Crystal record: CsMg3ZnBiAs2 (Pmm2)

CsMg3ZnBiAs2 was built from CsMg3ZnPAs2 (Pmm2) by replacing P by Bi.

Method
VASP relaxed the cell in HSE06, with PBE PAW potentials (Mg, Zn, As, Cs_sv, Bi_d), a 520 eV cutoff, Gaussian smearing of 0.1 eV, 25% exact exchange screened at 0.2 1/Å, and energies, forces and stresses corrected to twice the k-points along each axis by r2SCAN's change. A copy was also relaxed with r2SCAN (VASP) and the machine-learned potential PET-OMat-S.

Computing times, on virtual CPUs of a shared Intel Xeon server
Method | k-points | One run
HSE06 (VASP) | 4×4×2 | 6.5 min on 16 CPUs
r2SCAN (VASP) | 8×8×3 | 4.4 min on 4 CPUs
TPSS (VASP) | 8×8×3 | 9.7 min on 2 CPUs
TASK (VASP) | 8×8×3 | 6.5 min on 2 CPUs
sX-LDA (VASP) | 5×4×2 | 9.2 min on 16 CPUs
PET-OMat-S | n/a | under 1 s on 1 CPU
One run is the wall time to compute the 8-atom cell from scratch, at fixed geometry with those k-points, plus any analysis of its bands, orbitals and charges, which differs between methods. Semilocal runs correct the energies, forces and stresses of HSE06 (VASP) for a coarse k-mesh, and a single run's time leaves them out.

Spin-orbit coupling is left out of the properties listed below, though the crystal holds Bi. The HSE06 k-mesh is coarse, which can put its gap about 0.05 eV off.

Structure
data_CsMg3ZnBiAs2
_symmetry_space_group_name_H-M 'Pmm2'
_symmetry_Int_Tables_number 25
_cell_length_a 4.46
_cell_length_b 4.552
_cell_length_c 11.233
_cell_angle_alpha 90
_cell_angle_beta 90
_cell_angle_gamma 90
loop_
_atom_site_label
_atom_site_fract_x
_atom_site_fract_y
_atom_site_fract_z
Mg1 0 0.5 0.3309
Mg2 0.5 0 0.3285
Mg3 0.5 0 0.6679
Bi1 0 0 0.5017
Zn1 0 0.5 0.6708
As1 0.5 0.5 0.2095
As2 0.5 0.5 0.7855
Cs1 0 0 0.9985

Properties
Property | Method and value
Band gap (eV) | HSE06 gives 1.03, r2SCAN gives 0.83
Formation energy (eV/atom) | HSE06 gives −0.549, r2SCAN gives −0.577, PET-OMat-S gives −0.432
Volume per atom (Å³) | HSE06 gives 28.50, r2SCAN gives 28.33, PET-OMat-S gives 29.25
Bulk modulus (GPa) | PET-OMat-S gives 22

In HSE06 the valence edge is mainly Bi p and As p; the conduction edge is mainly Mg p, Bi s and Zn p. PBEsol in the program VASP disagrees on the band gap, giving 0.39 eV. PBEsol+D3(BJ) in the program GPAW disagrees on the band gap, giving 0.41 eV.

Stability
At 0 K, PET-OMat-S finds no imaginary vibration in a supercell of 32 atoms.